Relaxed structures: Ni2MnSn

The amount of Sb in Ni2MnSn was varied, by putting it in place of one Sn atom in cells of 32 and 16 atoms. In each cell the atoms and the lattice relaxed.

Sb substituting for Sn in Ni2MnSn (Fm-3m), 12.5% Sb, spin-polarized, relaxed in PBEsol (VASP):
{"group": "Fm-3m", "cell": {"a": 11.926}, "sites": [["Mn", "8c", 0.25, 0.25, 0.25], ["Mn", "24e", 0, 0, 0.2484], ["Ni", "32f", 0.1238, 0.1238, 0.3762], ["Ni", "32f", 0.1252, 0.1252, 0.1252], ["Sb", "4b", 0, 0, 0.5], ["Sn", "4a", 0, 0, 0], ["Sn", "24d", 0, 0.25, 0.25]]}

Sb substituting for Sn in Ni2MnSn (Fm-3m), 25% Sb, spin-polarized, relaxed in PBEsol (VASP):
{"group": "Pm-3m", "cell": {"a": 5.963}, "sites": [["Mn", "1a", 0, 0, 0], ["Mn", "3c", 0, 0.5, 0.5], ["Ni", "8g", 0.252, 0.252, 0.252], ["Sb", "1b", 0.5, 0.5, 0.5], ["Sn", "3d", 0, 0, 0.5]]}

Sb substituting for Sn in Ni2MnSn (Fm-3m), 25% Sb, spin-polarized, relaxed in r2SCAN (VASP):
{"group": "Pm-3m", "cell": {"a": 6.023}, "sites": [["Mn", "1a", 0, 0, 0], ["Mn", "3c", 0, 0.5, 0.5], ["Ni", "8g", 0.2517, 0.2517, 0.2517], ["Sb", "1b", 0.5, 0.5, 0.5], ["Sn", "3d", 0, 0, 0.5]]}
